Monoclinic In4GaAlAsP5 from first principles

In4GaAlAsP5 was derived from In4GaAlAs6 (Cm; itself made from In2GaAs3 by substitution) by replacing 83.3% of the As by P in an ordered pattern.

Method
Structure relaxed by PBE in the program VASP. Relaxed separately: the machine-learned potential PET-OMAD-S.

Computing times, on virtual CPUs of a shared server
Method | k-points | One run
PBE (VASP) | 6×3×6 | 3.5 min on 2 CPUs
PET-OMAD-S | n/a | under 1 s on 1 CPU
One run is the wall time to compute the 12-atom cell from scratch, at fixed geometry with those k-points, plus any analysis of its bands, orbitals and charges, which differs between methods.

The formation energy's elemental references include orthorhombic P.

Structure
The crystal is monoclinic (Cm). Its primitive cell in POSCAR format:
In4GaAlAsP5
1.0
0 4.1318 0
-1.8959 0 8.0248
9.0212 -2.0659 0.0125
Al Ga P As In
1 1 5 1 4
Direct
0.9959 0.4983 0.9919
0.0002 0.9998 0.0005
0.2504 0.8771 0.5008
0.9242 0.7134 0.8485
0.2514 0.3739 0.5028
0.9253 0.2113 0.8507
0.5745 0.0373 0.149
0.5738 0.5369 0.1477
0.6643 0.8372 0.3286
0.3367 0.6697 0.6734
0.6648 0.3273 0.3295
0.3384 0.1679 0.6768

Properties
Band gap (eV): PBE gives 0.62
Formation energy (eV/atom): PBE gives −0.299, PET-OMAD-S gives −0.268
Volume per atom (Å³): PBE gives 24.93, PET-OMAD-S gives 24.02
Bulk modulus (GPa): PET-OMAD-S gives 68
Harmonic-mean electron mass (m_e): PBE gives 0.061

In PBE the gap is direct; the conduction edge is mainly P s and In s. The tight-binding model GFN1-xTB has no result, as it failed a test of convergence.

Stability
At 0 K, PET-OMAD-S finds no imaginary vibration in a supercell of 24 atoms. Its PBE energy of mixing from In4GaAlAs6 and In4GaAlP6 in the Cm structure is +7 meV/atom.